Relaxed structures: MoB2

In MoB2, one B atom in 16 (site 2 of 2) was replaced by N, S or Cl. All runs used one cell of 24 atoms, in which the atoms and the lattice relaxed.

N substituting for B (site 2 of 2) in MoB2 (R-3m), 1 in 16, relaxed in r2SCAN:
{"group": "R3m", "cell": {"a": 5.946, "c": 21.413}, "sites": [["B", "3a", 0, 0, 0.1808], ["B", "3a", 0, 0, 0.6707], ["B", "3a", 0, 0, 0.8179], ["B", "9b", 0.0002, 0.5001, 0.333], ["B", "9b", 0.0008, 0.5004, 0.8188], ["B", "9b", 0.001, 0.5005, 0.1818], ["B", "9b", 0.1749, 0.3497, 0.0022], ["Mo", "3a", 0, 0, 0.0771], ["Mo", "3a", 0, 0, 0.9258], ["Mo", "9b", 0.1696, 0.3392, 0.4131], ["Mo", "9b", 0.1728, 0.3457, 0.2541], ["N", "3a", 0, 0, 0.3186]]}

N substituting for B (site 2 of 2) in MoB2 (R-3m), 1 in 16, relaxed in PBEsol:
{"group": "R3m", "cell": {"a": 5.923, "c": 21.274}, "sites": [["B", "3a", 0, 0, 0.1822], ["B", "3a", 0, 0, 0.3295], ["B", "3a", 0, 0, 0.8191], ["B", "9b", 0.0002, 0.5001, 0.6671], ["B", "9b", 0.017, 0.5085, 0.331], ["B", "9b", 0.1669, 0.3338, 0.5148], ["B", "9b", 0.1671, 0.3342, 0.1512], ["Mo", "3a", 0, 0, 0.0743], ["Mo", "3a", 0, 0, 0.9233], ["Mo", "9b", 0.0055, 0.5027, 0.9206], ["Mo", "9b", 0.01, 0.505, 0.0787], ["N", "3a", 0, 0, 0.6817]]}

S substituting for B (site 2 of 2) in MoB2 (R-3m), 1 in 16, relaxed in r2SCAN:
{"group": "R3m", "cell": {"a": 6.096, "c": 21.114}, "sites": [["B", "3a", 0, 0, 0.1813], ["B", "3a", 0, 0, 0.6697], ["B", "3a", 0, 0, 0.8181], ["B", "9b", 0.0002, 0.5001, 0.1814], ["B", "9b", 0.0011, 0.5006, 0.8183], ["B", "9b", 0.0028, 0.5014, 0.3316], ["B", "9b", 0.0234, 0.5117, 0.6702], ["Mo", "3a", 0, 0, 0.0772], ["Mo", "3a", 0, 0, 0.9237], ["Mo", "9b", 0.1685, 0.337, 0.4103], ["Mo", "9b", 0.1725, 0.3451, 0.2557], ["S", "3a", 0, 0, 0.3278]]}

S substituting for B (site 2 of 2) in MoB2 (R-3m), 1 in 16, relaxed in PBEsol:
{"group": "R3m", "cell": {"a": 6.073, "c": 20.985}, "sites": [["B", "3a", 0, 0, 0.1816], ["B", "3a", 0, 0, 0.6695], ["B", "3a", 0, 0, 0.818], ["B", "9b", 0.0001, 0.5, 0.1817], ["B", "9b", 0.001, 0.5005, 0.8181], ["B", "9b", 0.003, 0.5015, 0.3315], ["B", "9b", 0.0234, 0.5117, 0.6701], ["Mo", "3a", 0, 0, 0.077], ["Mo", "3a", 0, 0, 0.9237], ["Mo", "9b", 0.1682, 0.3364, 0.4099], ["Mo", "9b", 0.1717, 0.3433, 0.2561], ["S", "3a", 0, 0, 0.3282]]}

Cl substituting for B (site 2 of 2) in MoB2 (R-3m), 1 in 16, relaxed in r2SCAN:
{"group": "R3m", "cell": {"a": 6.078, "c": 22.208}, "sites": [["B", "3a", 0, 0, 0.1809], ["B", "3a", 0, 0, 0.3285], ["B", "3a", 0, 0, 0.8216], ["B", "9b", 0.1669, 0.3339, 0.1552], ["B", "9b", 0.1669, 0.3339, 0.9977], ["B", "9b", 0.1676, 0.3351, 0.5154], ["B", "9b", 0.1774, 0.3548, 0.6508], ["Cl", "3a", 0, 0, 0.703], ["Mo", "3a", 0, 0, 0.069], ["Mo", "3a", 0, 0, 0.9183], ["Mo", "9b", 0.0113, 0.5056, 0.9209], ["Mo", "9b", 0.0458, 0.5229, 0.0863]]}

Cl substituting for B (site 2 of 2) in MoB2 (R-3m), 1 in 16, relaxed in PBEsol:
{"group": "R3m", "cell": {"a": 6.06, "c": 21.832}, "sites": [["B", "3a", 0, 0, 0.1797], ["B", "3a", 0, 0, 0.6714], ["B", "3a", 0, 0, 0.8189], ["B", "9b", 0.001, 0.5005, 0.3347], ["B", "9b", 0.0011, 0.5005, 0.8178], ["B", "9b", 0.021, 0.5105, 0.6802], ["B", "9b", 0.1667, 0.3334, 0.5127], ["Cl", "3a", 0, 0, 0.2994], ["Mo", "3a", 0, 0, 0.0811], ["Mo", "3a", 0, 0, 0.9291], ["Mo", "9b", 0.1718, 0.3435, 0.4121], ["Mo", "9b", 0.1876, 0.3752, 0.2492]]}
